Relaxed structures: Mg2TaN3

Films of Mg2TaN3 with (100) faces were cut to different thicknesses. Each has the bulk's composition, and bare surfaces. Indices refer to the conventional cell of the ordered crystal (Cmc21). On the hexagonal axes of the simpler crystal in which Mg and Ta aren't told apart, (100) is of the type {11-20}. The in-plane lattice was held at the bulk's, and all atoms relaxed.

Mg2TaN3 (Cmc21), relaxed in HSE06:
{"group": "Cmc2_1", "cell": {"a": 10.124, "b": 5.939, "c": 5.252}, "sites": [["Mg", "8b", 0.1696, 0.1613, 0.5008], ["N", "4a", 0, 0.3508, 0.6251], ["N", "8b", 0.1555, 0.1761, 0.1007], ["Ta", "4a", 0, 0.3317, 0.0014]]}

Mg2TaN3 (Cmc21), relaxed in r2SCAN+D3(BJ)-ATM:
{"group": "Cmc2_1", "cell": {"a": 10.103, "b": 5.933, "c": 5.229}, "sites": [["Mg", "8b", 0.1696, 0.1612, 0.5015], ["N", "4a", 0, 0.3493, 0.6234], ["N", "8b", 0.156, 0.1756, 0.1009], ["Ta", "4a", 0, 0.332, 0.0014]]}

The (100) surface of Mg2TaN3 (Cmc21), 5.1 Å film, relaxed in HSE06:
12
Lattice="5.2523 0 0 0 5.939 0 0 0 16.4402" pbc="T T F"
N 0.571 1.923 6.665
Mg 2.571 2.118 6.671
Mg 5.197 3.821 6.671
N 3.197 4.016 6.665
N 3.293 0.918 8.22
Ta 0.034 0.995 8.22
Ta 2.66 4.944 8.22
N 0.666 5.021 8.22
N 0.571 1.923 9.775
Mg 2.571 2.118 9.769
Mg 5.197 3.821 9.769
N 3.197 4.016 9.775

The (100) surface of Mg2TaN3 (Cmc21), 5.1 Å film, relaxed in PBEsol:
12
Lattice="5.2092 0 0 0 5.9594 0 0 0 16.4402" pbc="T T F"
N 0.556 1.925 6.651
Mg 2.565 2.12 6.662
Mg 5.169 3.839 6.662
N 3.16 4.035 6.651
N 3.254 0.921 8.22
Ta 0.035 0.995 8.22
N 0.65 5.038 8.22
Ta 2.64 4.965 8.22
N 0.556 1.925 9.789
Mg 2.565 2.12 9.778
Mg 5.169 3.839 9.778
N 3.16 4.035 9.789

The (100) surface of Mg2TaN3 (Cmc21), 5.1 Å film, relaxed in r2SCAN:
12
Lattice="5.2568 0 0 0 5.9412 0 0 0 16.4402" pbc="T T F"
N 0.572 1.924 6.662
Mg 2.575 2.115 6.664
Mg 5.204 3.826 6.664
N 3.2 4.017 6.662
N 3.292 0.923 8.22
Ta 0.032 0.992 8.22
Ta 2.66 4.949 8.22
N 0.664 5.018 8.22
N 0.572 1.924 9.778
Mg 2.575 2.115 9.777
Mg 5.204 3.826 9.777
N 3.2 4.017 9.778

The (100) surface of Mg2TaN3 (Cmc21), 10.1 Å film, relaxed in HSE06:
24
Lattice="5.2523 0 0 0 5.939 0 0 0 21.5108" pbc="T T F"
N 0.569 1.937 6.673
Mg 2.562 2.116 6.699
Mg 5.188 3.823 6.699
N 3.195 4.002 6.673
N 3.288 0.902 8.205
Ta 0.02 0.994 8.201
Ta 2.646 4.945 8.201
N 0.662 5.037 8.205
N 0.534 1.909 9.794
N 3.16 4.03 9.794
Mg 2.637 2.022 9.954
Mg 0.01 3.917 9.954
Mg 0.01 0.948 11.557
Mg 2.637 4.991 11.557
N 3.16 1.06 11.716
N 0.534 4.879 11.716
Ta 2.646 1.975 13.309
N 0.662 2.067 13.306
N 3.288 3.872 13.306
Ta 0.02 3.964 13.309
Mg 5.188 0.853 14.812
N 3.195 1.033 14.838
N 0.569 4.906 14.838
Mg 2.562 5.086 14.812

The (100) surface of Mg2TaN3 (Cmc21), 10.1 Å film, relaxed in PBEsol:
24
Lattice="5.2092 0 0 0 5.9594 0 0 0 21.5108" pbc="T T F"
N 0.553 1.936 6.653
Mg 2.555 2.12 6.685
Mg 5.16 3.839 6.685
N 3.158 4.023 6.653
N 3.249 0.909 8.208
Ta 0.022 0.993 8.198
Ta 2.626 4.966 8.198
N 0.645 5.05 8.208
N 0.524 1.92 9.793
N 3.129 4.039 9.793
Mg 2.627 2.028 9.953
Mg 0.022 3.932 9.953
Mg 0.022 0.952 11.558
Mg 2.627 5.007 11.558
N 3.129 1.059 11.717
N 0.524 4.9 11.717
Ta 2.626 1.987 13.313
N 0.645 2.071 13.302
N 3.249 3.889 13.302
Ta 0.022 3.973 13.313
Mg 5.16 0.86 14.825
Mg 2.555 5.1 14.825
N 3.158 1.044 14.858
N 0.553 4.916 14.858

The (100) surface of Mg2TaN3 (Cmc21), 10.1 Å film, relaxed in r2SCAN:
24
Lattice="5.2568 0 0 0 5.9412 0 0 0 21.5108" pbc="T T F"
N 0.571 1.938 6.669
Mg 2.568 2.113 6.69
Mg 5.196 3.828 6.69
N 3.199 4.003 6.669
N 3.288 0.908 8.208
Ta 0.018 0.992 8.201
Ta 2.647 4.949 8.201
N 0.66 5.033 8.208
N 0.536 1.911 9.796
N 3.164 4.03 9.796
Mg 2.638 2.022 9.953
Mg 0.009 3.919 9.953
Mg 0.009 0.949 11.557
Mg 2.638 4.993 11.557
N 3.164 1.059 11.714
N 0.536 4.882 11.714
Ta 2.647 1.978 13.309
N 0.66 2.062 13.303
N 3.288 3.879 13.303
Ta 0.018 3.963 13.309
Mg 5.196 0.857 14.82
N 3.199 1.033 14.842
N 0.571 4.908 14.842
Mg 2.568 5.084 14.82

The (100) surface of Mg2TaN3 (Cmc21), 15.2 Å film, relaxed in HSE06:
36
Lattice="5.2523 0 0 0 5.939 0 0 0 26.5813" pbc="T T F"
N 0.568 1.937 6.678
Mg 2.561 2.116 6.703
Mg 5.187 3.823 6.703
N 3.194 4.002 6.678
N 3.287 0.902 8.209
Ta 0.019 0.995 8.206
Ta 2.645 4.944 8.206
N 0.661 5.037 8.209
N 0.531 1.911 9.799
N 3.158 4.028 9.799
Mg 2.635 2.018 9.954
Mg 0.009 3.921 9.954
Mg 0.007 0.955 11.569
Mg 2.633 4.984 11.569
N 3.159 1.048 11.717
N 0.533 4.891 11.717
Ta 2.635 1.972 13.291
N 0.659 2.083 13.291
N 3.285 3.857 13.291
Ta 0.009 3.967 13.291
N 3.159 1.048 14.865
N 0.533 4.891 14.865
Mg 0.007 0.955 15.012
Mg 2.633 4.984 15.012
Mg 2.635 2.018 16.627
Mg 0.009 3.921 16.627
N 0.531 1.911 16.782
N 3.158 4.028 16.782
N 3.287 0.902 18.373
Ta 0.019 0.995 18.375
Ta 2.645 4.944 18.375
N 0.661 5.037 18.373
N 0.568 1.937 19.904
Mg 2.561 2.116 19.879
Mg 5.187 3.823 19.879
N 3.194 4.002 19.904

The (100) surface of Mg2TaN3 (Cmc21), 15.2 Å film, relaxed in PBEsol:
36
Lattice="5.2092 0 0 0 5.9594 0 0 0 26.5813" pbc="T T F"
N 0.552 1.937 6.653
Mg 2.554 2.12 6.685
Mg 5.158 3.84 6.685
N 3.156 4.023 6.653
N 3.248 0.909 8.207
Ta 0.02 0.994 8.199
Ta 2.625 4.966 8.199
N 0.643 5.051 8.207
N 0.522 1.921 9.794
N 3.126 4.038 9.794
Mg 2.625 2.025 9.949
Mg 0.021 3.934 9.949
Mg 0.018 0.958 11.567
Mg 2.623 5.002 11.567
N 3.127 1.049 11.712
N 0.523 4.91 11.712
Ta 2.617 1.984 13.291
N 0.642 2.083 13.291
N 3.247 3.876 13.291
Ta 0.012 3.976 13.291
N 3.127 1.049 14.869
N 0.523 4.91 14.869
Mg 0.018 0.958 15.015
Mg 2.623 5.002 15.015
Mg 2.625 2.025 16.633
Mg 0.021 3.934 16.633
N 0.522 1.921 16.787
N 3.126 4.038 16.787
N 3.248 0.909 18.374
Ta 0.02 0.994 18.383
Ta 2.625 4.966 18.383
N 0.643 5.051 18.374
N 0.552 1.937 19.928
Mg 2.554 2.12 19.897
Mg 5.158 3.84 19.897
N 3.156 4.023 19.928

The (100) surface of Mg2TaN3 (Cmc21), 15.2 Å film, relaxed in r2SCAN:
36
Lattice="5.2568 0 0 0 5.9412 0 0 0 26.5813" pbc="T T F"
N 0.569 1.938 6.674
Mg 2.567 2.113 6.694
Mg 5.195 3.828 6.694
N 3.198 4.003 6.674
N 3.287 0.908 8.211
Ta 0.017 0.993 8.206
Ta 2.646 4.948 8.206
N 0.659 5.033 8.211
N 0.533 1.913 9.801
N 3.162 4.028 9.801
Mg 2.637 2.019 9.953
Mg 0.008 3.922 9.953
Mg 0.006 0.955 11.57
Mg 2.634 4.986 11.57
N 3.163 1.047 11.714
N 0.535 4.894 11.714
Ta 2.636 1.974 13.291
N 0.657 2.077 13.291
N 3.285 3.864 13.291
Ta 0.008 3.967 13.291
N 3.163 1.047 14.867
N 0.535 4.894 14.867
Mg 0.006 0.955 15.011
Mg 2.634 4.986 15.011
Mg 2.637 2.019 16.628
Mg 0.008 3.922 16.628
N 0.533 1.913 16.78
N 3.162 4.028 16.78
N 3.287 0.908 18.37
Ta 0.017 0.993 18.375
Ta 2.646 4.948 18.375
N 0.659 5.033 18.37
N 0.569 1.938 19.908
Mg 2.567 2.113 19.887
Mg 5.195 3.828 19.887
N 3.198 4.003 19.908

The (100) surface of Mg2TaN3 (Cmc21), 15.2 Å film, relaxed in r2SCAN+D3(BJ)-ATM:
36
Lattice="5.2293 0 0 0 5.9319 0 0 0 26.5813" pbc="T T F"
N 0.562 1.932 6.677
Mg 2.559 2.107 6.699
Mg 5.173 3.825 6.699
N 3.177 4 6.677
N 3.264 0.908 8.223
Ta 0.018 0.992 8.216
Ta 2.632 4.939 8.216
N 0.649 5.023 8.223
N 0.53 1.913 9.809
N 3.145 4.019 9.809
Mg 2.627 2.016 9.961
Mg 0.012 3.916 9.961
Mg 0.01 0.954 11.573
Mg 2.625 4.978 11.573
N 3.146 1.043 11.715
N 0.531 4.889 11.715
Ta 2.624 1.97 13.291
N 0.648 2.071 13.291
N 3.262 3.861 13.291
Ta 0.009 3.962 13.291
N 3.146 1.043 14.866
N 0.531 4.889 14.866
Mg 0.01 0.954 15.009
Mg 2.625 4.978 15.009
Mg 2.627 2.016 16.621
Mg 0.012 3.916 16.621
N 0.53 1.913 16.772
N 3.145 4.019 16.772
N 3.264 0.908 18.358
Ta 0.018 0.992 18.366
Ta 2.632 4.939 18.366
N 0.649 5.023 18.358
N 0.562 1.932 19.904
Mg 2.559 2.107 19.883
Mg 5.173 3.825 19.883
N 3.177 4 19.904
